Relaxed structures: WMoAl10

One point defect at a time was put into WMoAl10: Al vacancy (site 2 of 5); Al vacancy (site 4 of 5); Al vacancy (site 5 of 5). The perfect cell has 36 atoms. Its lattice was held, and the atoms relaxed.

A neutral Al vacancy (site 2 of 5) in WMoAl10 (P312), 36-atom cell, relaxed in PBEsol:
{"group": "R32", "cell": {"a": 8.447, "c": 26.481}, "sites": [["Al", "3a", 0, 0, 0], ["Al", "6c", 0, 0, 0.1664], ["Al", "6c", 0, 0, 0.3341], ["Al", "9d", 0, 0.6668, 0], ["Al", "9e", 0, 0.3218, 0.5], ["Al", "18f", 0.1057, 0.8879, 0.5804], ["Al", "18f", 0.1079, 0.2248, 0.9169], ["Al", "18f", 0.1094, 0.5549, 0.9165], ["Mo", "9d", 0, 0.3336, 0], ["W", "9e", 0, 0.6507, 0.5]]}

A neutral Al vacancy (site 5 of 5) in WMoAl10 (P312), 36-atom cell, relaxed in PBEsol:
{"group": "R32", "cell": {"a": 8.447, "c": 26.481}, "sites": [["Al", "6c", 0, 0, 0.3335], ["Al", "9d", 0, 0.6809, 0], ["Al", "9e", 0, 0.3319, 0.5], ["Al", "9e", 0, 0.6653, 0.5], ["Al", "18f", 0.1034, 0.2177, 0.0809], ["Al", "18f", 0.107, 0.886, 0.4168], ["Al", "18f", 0.1083, 0.2208, 0.7498], ["Mo", "3b", 0, 0, 0.5], ["Mo", "6c", 0, 0, 0.1659], ["W", "9d", 0, 0.3504, 0]]}
